Orthorhombic La2ScGa2 from first principles

This crystal was modelled from La2ScGe2 (Immm) by replacing Ge by Ga.

How was it computed?
Structure relaxed by r2SCAN in a DFT program. Relaxed separately: PBEsol.

Computing times, on virtual CPUs of a shared AMD EPYC server
Method | k-points | One run
r2SCAN | 11×11×11 | 93 s on 1 CPU
PBEsol | 11×11×11 | 67 s on 1 CPU
r2SCAN+SOC | 11×11×11 | 93 s on 4 CPUs
HSE06 | 9×9×9 | 46 s on 8 CPUs
One run is the wall time to compute the 5-atom cell from scratch, at fixed geometry with those k-points, plus any analysis of its bands, orbitals and charges, which differs between methods.

The plasma energy is the unscreened one, from the bands' slopes on the Fermi surface, which was sampled on a fine grid of its own, and not on the k-mesh. It is not the plasmon's energy, which is shifted by transitions between bands. Among metals that have been measured, Drude fits to optical data mostly come within 10% of such values for simple and noble metals. They are up to about 40% lower for transition metals and their compounds, and lower still for strongly correlated ones. The mean over directions is a root mean square. The resistivity is only the part that phonons cause in a perfect, ordered crystal, by the Boltzmann equation with harmonic phonons and no thermal expansion. In tests, half of 74 compounds measured 1.1 to 2 times r2SCAN's value, or 1.2 to 2.1 times PBEsol's, in part from their defects. A quarter measured more, carbides often several times as much, and a few about a third less than was computed. With a mean free path under about 3 nm a real metal's resistivity begins to saturate. That is left out, and may be why PBEsol puts titanium's and vanadium's about 25% high. The mean over directions is the inverse of the mean conductivity, and is near a polycrystal's value.

What does the calculation predict?
Property | r2SCAN | PBEsol
Formation energy (eV/atom) | −0.524 | −0.466
Volume per atom (Å³) | 27.19 | 25.56
Resistivity from phonons at 300 K (mean over directions), in μΩ cm | n/a | 78.5
Drude plasma energy (mean over directions), in eV | 3.11 | 3.23

It has no band gap in r2SCAN, and the states at the Fermi level are mainly La d and Sc d. It has none in HSE06 either. The machine-learned potential PET-OMAD-S has no result, as it relaxes the crystal to another structure.

What is known of its stability?
At 0 K, r2SCAN finds an imaginary vibration in a supercell of 320 atoms, which may only come from too few k-points, though PBEsol finds no imaginary vibration in a supercell of 320 atoms.

Where are the atoms?
The crystal is orthorhombic (Immm). Its primitive cell in POSCAR format:
La2ScGa2
1.0
-2.2776 3.3195 4.4954
2.2776 -3.3195 4.4954
2.2776 3.3195 -4.4954
Sc Ga La
1 2 2
Direct
0 0.5 0.5
0.2556 0 0.2556
0.7444 0 0.7444
0.3172 0.3172 0
0.6828 0.6828 0